Relaxed structures: ZrTiSi2

The outermost plane of Ti on both faces of a (100) film of ZrTiSi2 was replaced by Ni, Nb or Hf. The film has 16 atoms in its cell. They relaxed, at the in-plane lattice that an earlier step gave it.

A (100) film of ZrTiSi2, about 8 Å thick (on the ordered crystal's own axes), relaxed in PBE (GPAW):
16
Lattice="6.7716 0 0 0 5.1842 0 0 0 18.5912" pbc="T T F"
Si 4.722 3.106 6.416
Si 1.572 4.625 6.429
Zr 0.538 2.013 6.595
Ti 3.917 0.573 6.735
Ti 2.905 3.245 8.326
Zr 6.282 4.546 8.3
Si 2.05 0.75 8.389
Si 5.313 1.878 8.379
Si 4.722 3.342 10.202
Si 1.459 4.47 10.212
Ti 3.867 0.653 10.266
Zr 0.49 1.954 10.291
Ti 2.855 3.166 11.857
Zr 6.233 4.605 11.997
Si 2.049 0.514 12.175
Si 5.199 2.033 12.162

A (100) film of ZrTiSi2, about 8 Å thick (on the ordered crystal's own axes), with Ni for the outermost Ti, relaxed in PBE (GPAW):
16
Lattice="6.7716 0 0 0 5.1842 0 0 0 18.7517" pbc="T T F"
Si 4.719 3.298 6.51
Si 1.672 4.619 6.489
Zr 0.509 2.055 6.637
Ni 3.894 0.338 7.203
Si 5.228 1.876 8.383
Ti 2.887 3.244 8.45
Zr 6.32 4.555 8.419
Si 2.033 0.751 8.454
Ti 3.885 0.652 10.302
Zr 0.452 1.963 10.333
Si 4.739 3.343 10.298
Si 1.544 4.468 10.369
Ni 2.877 2.93 11.549
Zr 6.263 4.647 12.115
Si 2.053 0.706 12.242
Si 5.1 2.027 12.263

A (100) film of ZrTiSi2, about 8 Å thick (on the ordered crystal's own axes), with Nb for the outermost Ti, relaxed in PBE (GPAW):
16
Lattice="6.7716 0 0 0 5.1842 0 0 0 18.7517" pbc="T T F"
Si 4.685 3.138 6.464
Si 1.576 4.6 6.496
Zr 0.534 1.999 6.665
Nb 3.908 0.596 6.831
Ti 2.905 3.222 8.411
Zr 6.252 4.546 8.374
Si 2.027 0.737 8.472
Si 5.333 1.9 8.459
Ti 3.866 0.63 10.341
Si 4.745 3.329 10.28
Si 1.439 4.492 10.293
Zr 0.52 1.954 10.378
Nb 2.864 3.188 11.92
Zr 6.237 4.591 12.087
Si 2.086 0.546 12.287
Si 5.196 2.008 12.256

A (100) film of ZrTiSi2, about 8 Å thick (on the ordered crystal's own axes), with Hf for the outermost Ti, relaxed in PBE (GPAW):
16
Lattice="6.7716 0 0 0 5.1842 0 0 0 18.7517" pbc="T T F"
Si 4.769 3.141 6.479
Si 1.5 4.598 6.504
Hf 3.921 0.579 6.661
Zr 0.536 1.995 6.676
Ti 2.9 3.238 8.4
Zr 6.283 4.554 8.396
Si 2.049 0.742 8.472
Si 5.314 1.889 8.464
Si 4.723 3.334 10.28
Si 1.458 4.482 10.288
Ti 3.871 0.646 10.351
Zr 0.488 1.962 10.356
Hf 2.85 3.171 12.09
Zr 6.236 4.587 12.076
Si 5.271 2.005 12.247
Si 2.003 0.549 12.273
